Relaxed structures: SrPt5

In SrPt5, every Pt atom was replaced by Zn or Pd. Each began in the structure of SrPt5, and the atoms and the lattice relaxed within its symmetry.

SrPt5 (P6/mmm), relaxed in vdW-DF-cx (VASP):
{"group": "P6/mmm", "cell": {"a": 5.417, "c": 4.361}, "sites": [["Pt", "2c", "1/3", "2/3", 0], ["Pt", "3g", 0, 0.5, 0.5], ["Sr", "1a", 0, 0, 0]]}

SrPt5 (P6/mmm), relaxed in r2SCAN+rVV10+SOC (our DFT code):
{"group": "P6/mmm", "cell": {"a": 5.423, "c": 4.337}, "sites": [["Pt", "2c", "1/3", "2/3", 0], ["Pt", "3g", 0, 0.5, 0.5], ["Sr", "1a", 0, 0, 0]]}

SrPt5 (P6/mmm), relaxed in r2SCAN-L (VASP):
{"group": "P6/mmm", "cell": {"a": 5.486, "c": 4.406}, "sites": [["Pt", "2c", "1/3", "2/3", 0], ["Pt", "3g", 0, 0.5, 0.5], ["Sr", "1a", 0, 0, 0]]}

SrZn5 (P6/mmm), relaxed in vdW-DF-cx (VASP):
{"group": "P6/mmm", "cell": {"a": 5.453, "c": 4.206}, "sites": [["Sr", "1a", 0, 0, 0], ["Zn", "2c", "1/3", "2/3", 0], ["Zn", "3g", 0, 0.5, 0.5]]}

SrZn5 (P6/mmm), relaxed in r2SCAN+rVV10+SOC (our DFT code):
{"group": "P6/mmm", "cell": {"a": 5.441, "c": 4.183}, "sites": [["Sr", "1a", 0, 0, 0], ["Zn", "2c", "1/3", "2/3", 0], ["Zn", "3g", 0, 0.5, 0.5]]}

SrZn5 (P6/mmm), relaxed in r2SCAN-L (VASP):
{"group": "P6/mmm", "cell": {"a": 5.522, "c": 4.212}, "sites": [["Sr", "1a", 0, 0, 0], ["Zn", "2c", "1/3", "2/3", 0], ["Zn", "3g", 0, 0.5, 0.5]]}

SrPd5 (P6/mmm), relaxed in vdW-DF-cx (VASP):
{"group": "P6/mmm", "cell": {"a": 5.37, "c": 4.367}, "sites": [["Pd", "2c", "1/3", "2/3", 0], ["Pd", "3g", 0, 0.5, 0.5], ["Sr", "1a", 0, 0, 0]]}

SrPd5 (P6/mmm), relaxed in r2SCAN+rVV10+SOC (our DFT code):
{"group": "P6/mmm", "cell": {"a": 5.379, "c": 4.376}, "sites": [["Pd", "2c", "1/3", "2/3", 0], ["Pd", "3g", 0, 0.5, 0.5], ["Sr", "1a", 0, 0, 0]]}

SrPd5 (P6/mmm), relaxed in r2SCAN-L (VASP):
{"group": "P6/mmm", "cell": {"a": 5.451, "c": 4.427}, "sites": [["Pd", "2c", "1/3", "2/3", 0], ["Pd", "3g", 0, 0.5, 0.5], ["Sr", "1a", 0, 0, 0]]}

SrPd5 (P6/mmm), relaxed in HSE06 (our DFT code):
{"group": "P6/mmm", "cell": {"a": 5.466, "c": 4.348}, "sites": [["Pd", "2c", "1/3", "2/3", 0], ["Pd", "3g", 0, 0.5, 0.5], ["Sr", "1a", 0, 0, 0]]}

SrZn5 (P6/mmm), held on the lattice of SrPt5, relaxed in r2SCAN (our DFT code):
{"group": "P6/mmm", "cell": {"a": 5.449, "c": 4.359}, "sites": [["Sr", "1a", 0, 0, 0], ["Zn", "2c", "1/3", "2/3", 0], ["Zn", "3g", 0, 0.5, 0.5]]}

SrZn5 (P6/mmm), held on the lattice of SrPt5, relaxed in PBEsol (our DFT code):
{"group": "P6/mmm", "cell": {"a": 5.404, "c": 4.344}, "sites": [["Sr", "1a", 0, 0, 0], ["Zn", "2c", "1/3", "2/3", 0], ["Zn", "3g", 0, 0.5, 0.5]]}

SrZn5 (P6/mmm), held on the lattice of SrPt5, relaxed in vdW-DF-cx (VASP):
{"group": "P6/mmm", "cell": {"a": 5.417, "c": 4.361}, "sites": [["Sr", "1a", 0, 0, 0], ["Zn", "2c", "1/3", "2/3", 0], ["Zn", "3g", 0, 0.5, 0.5]]}

SrZn5 (P6/mmm), held on the lattice of SrPt5, relaxed in r2SCAN+rVV10+SOC (our DFT code):
{"group": "P6/mmm", "cell": {"a": 5.423, "c": 4.337}, "sites": [["Sr", "1a", 0, 0, 0], ["Zn", "2c", "1/3", "2/3", 0], ["Zn", "3g", 0, 0.5, 0.5]]}

SrZn5 (P6/mmm), held on the lattice of SrPt5, relaxed in r2SCAN-L (VASP):
{"group": "P6/mmm", "cell": {"a": 5.486, "c": 4.406}, "sites": [["Sr", "1a", 0, 0, 0], ["Zn", "2c", "1/3", "2/3", 0], ["Zn", "3g", 0, 0.5, 0.5]]}

SrZn5 (P6/mmm), held on the lattice of SrPt5, relaxed in HSE06 (our DFT code):
{"group": "P6/mmm", "cell": {"a": 5.43, "c": 4.362}, "sites": [["Sr", "1a", 0, 0, 0], ["Zn", "2c", "1/3", "2/3", 0], ["Zn", "3g", 0, 0.5, 0.5]]}
